Relaxed structures: RuCo2PtSi8

Biaxial strain was applied to RuCo2PtSi8 in the (0001) plane. Positive strain is tensile. The atoms and the rest of the lattice relaxed, so that the only stress is the imposed one.

RuCo2PtSi8 (R3m), -1% biaxial strain in the (0001) plane, relaxed in PBE (VASP):
{"group": "R3m", "cell": {"a": 3.821, "c": 40.188}, "sites": [["Co", "3a", 0, 0, 0.253], ["Co", "3a", 0, 0, 0.9971], ["Pt", "3a", 0, 0, 0.7468], ["Ru", "3a", 0, 0, 0.5029], ["Si", "3a", 0, 0, 0.0529], ["Si", "3a", 0, 0, 0.1967], ["Si", "3a", 0, 0, 0.3103], ["Si", "3a", 0, 0, 0.4423], ["Si", "3a", 0, 0, 0.5662], ["Si", "3a", 0, 0, 0.6815], ["Si", "3a", 0, 0, 0.8115], ["Si", "3a", 0, 0, 0.9388]]}

RuCo2PtSi8 (R3m), -2% biaxial strain in the (0001) plane, relaxed in PBE (VASP):
{"group": "R3m", "cell": {"a": 3.782, "c": 40.889}, "sites": [["Co", "3a", 0, 0, 0.2528], ["Co", "3a", 0, 0, 0.9974], ["Pt", "3a", 0, 0, 0.7473], ["Ru", "3a", 0, 0, 0.5024], ["Si", "3a", 0, 0, 0.0523], ["Si", "3a", 0, 0, 0.1975], ["Si", "3a", 0, 0, 0.3093], ["Si", "3a", 0, 0, 0.4428], ["Si", "3a", 0, 0, 0.5656], ["Si", "3a", 0, 0, 0.6818], ["Si", "3a", 0, 0, 0.8111], ["Si", "3a", 0, 0, 0.9398]]}

RuCo2PtSi8 (R3m), -3% biaxial strain in the (0001) plane, relaxed in PBE (VASP):
{"group": "R3m", "cell": {"a": 3.744, "c": 41.436}, "sites": [["Co", "3a", 0, 0, 0.0025], ["Co", "3a", 0, 0, 0.7472], ["Pt", "3a", 0, 0, 0.2525], ["Ru", "3a", 0, 0, 0.4979], ["Si", "3a", 0, 0, 0.0595], ["Si", "3a", 0, 0, 0.1894], ["Si", "3a", 0, 0, 0.318], ["Si", "3a", 0, 0, 0.4348], ["Si", "3a", 0, 0, 0.5567], ["Si", "3a", 0, 0, 0.6914], ["Si", "3a", 0, 0, 0.8019], ["Si", "3a", 0, 0, 0.9482]]}

RuCo2PtSi8 (R3m), -3% biaxial strain in the (0001) plane, other dimensions held, relaxed in PBE (VASP):
{"group": "R3m", "cell": {"a": 3.744, "c": 39.714}, "sites": [["Co", "3a", 0, 0, 0.003], ["Co", "3a", 0, 0, 0.7469], ["Pt", "3a", 0, 0, 0.2533], ["Ru", "3a", 0, 0, 0.497], ["Si", "3a", 0, 0, 0.061], ["Si", "3a", 0, 0, 0.189], ["Si", "3a", 0, 0, 0.3183], ["Si", "3a", 0, 0, 0.4337], ["Si", "3a", 0, 0, 0.5575], ["Si", "3a", 0, 0, 0.6899], ["Si", "3a", 0, 0, 0.8029], ["Si", "3a", 0, 0, 0.9475]]}
